Relaxed structures: ScTaO4

The amount of Pt in ScTaO4 was varied, by putting it in place of one Sc atom in cells of 48 and 24 atoms. In each cell the atoms and the lattice relaxed.

Pt substituting for Sc in ScTaO4 (P2/c), 12.5% Pt, spin-polarized, relaxed in HSE06:
{"group": "C2", "cell": {"a": 13.819, "b": 11.409, "c": 9.587, "beta": 132.39}, "sites": [["O", "4c", 0.077, 0.818, 0.1942], ["O", "4c", 0.0776, 0.3163, 0.6946], ["O", "4c", 0.0786, 0.8164, 0.6964], ["O", "4c", 0.0804, 0.3124, 0.2027], ["O", "4c", 0.0913, 0.5731, 0.2331], ["O", "4c", 0.0923, 0.572, 0.7333], ["O", "4c", 0.0929, 0.0705, 0.2361], ["O", "4c", 0.0929, 0.0704, 0.7337], ["O", "4c", 0.1576, 0.1774, 0.5189], ["O", "4c", 0.158, 0.6793, 0.5153], ["O", "4c", 0.1581, 0.1787, 0.0156], ["O", "4c", 0.1593, 0.6815, 0.0158], ["O", "4c", 0.1669, 0.438, 0.0527], ["O", "4c", 0.1723, 0.4339, 0.5545], ["O", "4c", 0.1732, 0.9349, 0.0541], ["O", "4c", 0.1733, 0.9329, 0.5564], ["Pt", "2a", 0, 0.4511, 0], ["Sc", "2a", 0, 0.9645, 0], ["Sc", "2b", 0, 0.4627, 0.5], ["Sc", "2b", 0, 0.9604, 0.5], ["Sc", "4c", 0.2494, 0.7885, 0.2496], ["Sc", "4c", 0.2499, 0.787, 0.749], ["Ta", "4c", 0.0001, 0.7136, 0.2482], ["Ta", "4c", 0.0002, 0.2102, 0.746], ["Ta", "4c", 0.2484, 0.5365, 0.4967], ["Ta", "4c", 0.2485, 0.5391, 0.9981]]}

Pt substituting for Sc in ScTaO4 (P2/c), 12.5% Pt, spin-polarized, relaxed in PBEsol:
{"group": "C2", "cell": {"a": 13.809, "b": 11.379, "c": 9.576, "beta": 132.5}, "sites": [["O", "4c", 0.0773, 0.8192, 0.1944], ["O", "4c", 0.0782, 0.3175, 0.6948], ["O", "4c", 0.0795, 0.8172, 0.6973], ["O", "4c", 0.0807, 0.3139, 0.2033], ["O", "4c", 0.0899, 0.5726, 0.2303], ["O", "4c", 0.0921, 0.0705, 0.7323], ["O", "4c", 0.0925, 0.5724, 0.7326], ["O", "4c", 0.0932, 0.0709, 0.2357], ["O", "4c", 0.1578, 0.6789, 0.5152], ["O", "4c", 0.158, 0.1787, 0.0162], ["O", "4c", 0.1583, 0.1772, 0.5204], ["O", "4c", 0.1599, 0.6811, 0.0173], ["O", "4c", 0.1668, 0.4376, 0.0525], ["O", "4c", 0.1717, 0.433, 0.554], ["O", "4c", 0.1722, 0.9337, 0.0534], ["O", "4c", 0.173, 0.9318, 0.5564], ["Pt", "2a", 0, 0.4506, 0], ["Sc", "2a", 0, 0.9655, 0], ["Sc", "2b", 0, 0.4634, 0.5], ["Sc", "2b", 0, 0.9605, 0.5], ["Sc", "4c", 0.2493, 0.7885, 0.2497], ["Sc", "4c", 0.2496, 0.7861, 0.7487], ["Ta", "4c", 0.0002, 0.2106, 0.7454], ["Ta", "4c", 0.0003, 0.714, 0.7529], ["Ta", "4c", 0.2481, 0.5361, 0.496], ["Ta", "4c", 0.249, 0.5385, 0.9984]]}

Pt substituting for Sc in ScTaO4 (P2/c), 12.5% Pt, spin-polarized, relaxed in r2SCAN:
{"group": "C2", "cell": {"a": 13.838, "b": 11.419, "c": 9.598, "beta": 132.43}, "sites": [["O", "4c", 0.0772, 0.8188, 0.1947], ["O", "4c", 0.078, 0.317, 0.6951], ["O", "4c", 0.0789, 0.817, 0.6971], ["O", "4c", 0.0809, 0.313, 0.2039], ["O", "4c", 0.0914, 0.5734, 0.2326], ["O", "4c", 0.0926, 0.5722, 0.7331], ["O", "4c", 0.0928, 0.0706, 0.7333], ["O", "4c", 0.0933, 0.0708, 0.2359], ["O", "4c", 0.1575, 0.1772, 0.5193], ["O", "4c", 0.1576, 0.679, 0.5152], ["O", "4c", 0.1578, 0.1786, 0.0158], ["O", "4c", 0.1591, 0.6811, 0.0163], ["O", "4c", 0.1673, 0.4374, 0.0526], ["O", "4c", 0.172, 0.4333, 0.5539], ["O", "4c", 0.1728, 0.9343, 0.0535], ["O", "4c", 0.1731, 0.9323, 0.556], ["Pt", "2a", 0, 0.4512, 0], ["Sc", "2a", 0, 0.9654, 0], ["Sc", "2b", 0, 0.4634, 0.5], ["Sc", "2b", 0, 0.961, 0.5], ["Sc", "4c", 0.2493, 0.7879, 0.2496], ["Sc", "4c", 0.2496, 0.7862, 0.7488], ["Ta", "4c", 0, 0.7141, 0.2478], ["Ta", "4c", 0.0002, 0.2107, 0.7457], ["Ta", "4c", 0.2484, 0.536, 0.4967], ["Ta", "4c", 0.2488, 0.5386, 0.9981]]}

Pt substituting for Sc in ScTaO4 (P2/c), 12.5% Pt, spin-polarized, relaxed in r2SCAN+D3(BJ)-ATM:
{"group": "C2", "cell": {"a": 13.818, "b": 11.392, "c": 9.585, "beta": 132.45}, "sites": [["O", "4c", 0.0774, 0.8192, 0.1949], ["O", "4c", 0.0782, 0.3174, 0.6954], ["O", "4c", 0.0791, 0.8174, 0.6974], ["O", "4c", 0.0812, 0.3133, 0.2042], ["O", "4c", 0.0913, 0.5736, 0.2323], ["O", "4c", 0.0928, 0.5725, 0.733], ["O", "4c", 0.0929, 0.0708, 0.7331], ["O", "4c", 0.0935, 0.0711, 0.236], ["O", "4c", 0.1574, 0.6787, 0.5153], ["O", "4c", 0.1574, 0.1769, 0.5196], ["O", "4c", 0.1575, 0.1784, 0.0158], ["O", "4c", 0.1591, 0.6809, 0.0165], ["O", "4c", 0.1673, 0.4371, 0.0525], ["O", "4c", 0.1717, 0.4329, 0.5536], ["O", "4c", 0.1725, 0.9339, 0.0532], ["O", "4c", 0.1729, 0.9319, 0.5557], ["Pt", "2a", 0, 0.4513, 0], ["Sc", "2a", 0, 0.9657, 0], ["Sc", "2b", 0, 0.4637, 0.5], ["Sc", "2b", 0, 0.9612, 0.5], ["Sc", "4c", 0.2493, 0.7878, 0.2496], ["Sc", "4c", 0.2496, 0.7858, 0.7488], ["Ta", "4c", 0, 0.7144, 0.7523], ["Ta", "4c", 0.0002, 0.2109, 0.7456], ["Ta", "4c", 0.2483, 0.5357, 0.4965], ["Ta", "4c", 0.2489, 0.5384, 0.9982]]}

Pt substituting for Sc in ScTaO4 (P2/c), 25% Pt, spin-polarized, relaxed in HSE06:
24
Lattice="-4.6554 0 -5.0904 4.9219 0 -5.1053 4.7887 -5.7215 -0.0075" pbc="T T T"
Ta 2.628 -3.826 -8.925
Sc 0.242 -0.989 -8.899
O 3.893 -5 -8.083
O 3.642 -2.235 -8.012
O 1.554 -3.48 -7.315
O 1.367 -0.713 -7.186
Pt 4.955 -4.861 -6.38
Ta 2.617 -1.883 -6.357
O -1.034 -0.713 -5.558
O 3.819 -0.658 -5.57
O -1.221 -3.48 -5.429
O 3.579 -3.466 -5.436
O 1.49 -2.233 -4.769
O 6.017 -5 -4.677
O 6.269 -2.235 -4.747
O 1.241 -5.04 -4.61
Ta 2.494 -3.867 -3.827
Sc 0.091 -0.989 -3.845
O 3.748 -5.04 -3.045
O 3.499 -2.233 -2.886
O 1.41 -3.466 -2.218
O 1.17 -0.658 -2.084
Sc 4.822 -4.711 -1.282
Ta 2.372 -1.883 -1.298

Pt substituting for Sc in ScTaO4 (P2/c), 25% Pt, spin-polarized, relaxed in PBEsol:
24
Lattice="-4.66 0 -5.0926 4.9012 0 -5.0841 4.7806 -5.704 0.0043" pbc="T T T"
Ta 2.601 -3.818 -8.902
Sc 0.219 -0.985 -8.879
O 3.863 -4.994 -8.059
O 3.626 -2.228 -7.995
O 1.526 -3.461 -7.291
O 1.356 -0.692 -7.169
Pt 4.931 -4.857 -6.356
Ta 2.605 -1.877 -6.337
O -1.055 -0.692 -5.552
O 3.804 -0.645 -5.541
O -1.225 -3.461 -5.43
O 3.58 -3.465 -5.43
O 1.472 -2.231 -4.751
O 6 -4.994 -4.653
O 6.236 -2.228 -4.717
O 1.225 -5.033 -4.602
Ta 2.481 -3.858 -3.814
Sc 0.083 -0.985 -3.842
O 3.736 -5.033 -3.026
O 3.489 -2.231 -2.877
O 1.382 -3.465 -2.198
O 1.157 -0.645 -2.087
Sc 4.811 -4.692 -1.268
Ta 2.356 -1.877 -1.291

Pt substituting for Sc in ScTaO4 (P2/c), 25% Pt, spin-polarized, relaxed in r2SCAN:
24
Lattice="-4.6646 0 -5.1002 4.9226 0 -5.1068 4.7936 -5.727 -0.0033" pbc="T T T"
Ta 2.623 -3.833 -8.933
Sc 0.233 -0.997 -8.911
O 3.885 -5.011 -8.092
O 3.646 -2.24 -8.016
O 1.546 -3.48 -7.322
O 1.369 -0.708 -7.199
Pt 4.955 -4.866 -6.383
Ta 2.617 -1.881 -6.36
O -1.047 -0.708 -5.56
O 3.816 -0.65 -5.571
O -1.223 -3.48 -5.437
O 3.585 -3.467 -5.438
O 1.483 -2.237 -4.774
O 6.024 -5.011 -4.673
O 6.264 -2.24 -4.749
O 1.24 -5.05 -4.616
Ta 2.494 -3.877 -3.829
Sc 0.089 -0.997 -3.848
O 3.747 -5.05 -3.043
O 3.504 -2.237 -2.884
O 1.402 -3.467 -2.221
O 1.171 -0.65 -2.088
Sc 4.826 -4.707 -1.279
Ta 2.37 -1.881 -1.298

Pt substituting for Sc in ScTaO4 (P2/c), 25% Pt, spin-polarized, relaxed in r2SCAN+D3(BJ)-ATM:
24
Lattice="-4.6586 0 -5.0932 4.9141 0 -5.0978 4.7863 -5.7146 -0.0023" pbc="T T T"
Ta 2.617 -3.827 -8.918
Sc 0.23 -0.997 -8.898
O 3.878 -5.004 -8.078
O 3.641 -2.237 -8.003
O 1.54 -3.47 -7.31
O 1.367 -0.703 -7.189
Pt 4.946 -4.855 -6.372
Ta 2.612 -1.875 -6.35
O 3.807 -0.644 -5.559
O -1.047 -0.703 -5.549
O -1.221 -3.47 -5.428
O 3.582 -3.458 -5.429
O 1.478 -2.235 -4.767
O 6.014 -5.004 -4.665
O 6.251 -2.237 -4.741
O 1.238 -5.043 -4.61
Ta 2.489 -3.871 -3.823
Sc 0.089 -0.997 -3.841
O 3.74 -5.043 -3.035
O 3.5 -2.235 -2.878
O 1.396 -3.458 -2.217
O 1.171 -0.644 -2.086
Sc 4.818 -4.694 -1.276
Ta 2.366 -1.875 -1.295
